Relaxed structures: SnSi4Ge5

Biaxial strain was applied to SnSi4Ge5 in the (001) plane. Positive strain is tensile. The atoms and the rest of the lattice relaxed, so that the only stress is the imposed one.

SnSi4Ge5 (I-4m2), -1.5% biaxial strain in the (001) plane, relaxed in PBE (VASP):
{"group": "I-4m2", "cell": {"a": 3.979, "c": 28.913}, "sites": [["Ge", "2c", 0, 0.5, 0.25], ["Ge", "4f", 0, 0.5, 0.0581], ["Ge", "4f", 0, 0.5, 0.6537], ["Si", "4e", 0, 0, 0.2019], ["Si", "4e", 0, 0, 0.3945], ["Sn", "2a", 0, 0, 0]]}

SnSi4Ge5 (I-4m2), +1.5% biaxial strain in the (001) plane, relaxed in PBE (VASP):
{"group": "I-4m2", "cell": {"a": 4.1, "c": 28.292}, "sites": [["Ge", "2c", 0, 0.5, 0.25], ["Ge", "4f", 0, 0.5, 0.058], ["Ge", "4f", 0, 0.5, 0.6537], ["Si", "4e", 0, 0, 0.2019], ["Si", "4e", 0, 0, 0.3945], ["Sn", "2a", 0, 0, 0]]}

SnSi4Ge5 (I-4m2), +1.5% biaxial strain in the (001) plane, relaxed in r2SCAN (VASP):
{"group": "I-4m2", "cell": {"a": 4.062, "c": 28.05}, "sites": [["Ge", "2c", 0, 0.5, 0.25], ["Ge", "4f", 0, 0.5, 0.0578], ["Ge", "4f", 0, 0.5, 0.6536], ["Si", "4e", 0, 0, 0.2018], ["Si", "4e", 0, 0, 0.3947], ["Sn", "2a", 0, 0, 0]]}

SnSi4Ge5 (I-4m2), +3% biaxial strain in the (001) plane, relaxed in PBE (VASP):
{"group": "I-4m2", "cell": {"a": 4.16, "c": 27.971}, "sites": [["Ge", "2c", 0, 0.5, 0.25], ["Ge", "4f", 0, 0.5, 0.058], ["Ge", "4f", 0, 0.5, 0.6538], ["Si", "4e", 0, 0, 0.2019], ["Si", "4e", 0, 0, 0.3944], ["Sn", "2a", 0, 0, 0]]}

SnSi4Ge5 (I-4m2), +3% biaxial strain in the (001) plane, other dimensions held, relaxed in PBE (VASP):
{"group": "I-4m2", "cell": {"a": 4.16, "c": 28.605}, "sites": [["Ge", "2c", 0, 0.5, 0.25], ["Ge", "4f", 0, 0.5, 0.0579], ["Ge", "4f", 0, 0.5, 0.6537], ["Si", "4e", 0, 0, 0.2019], ["Si", "4e", 0, 0, 0.3945], ["Sn", "2a", 0, 0, 0]]}
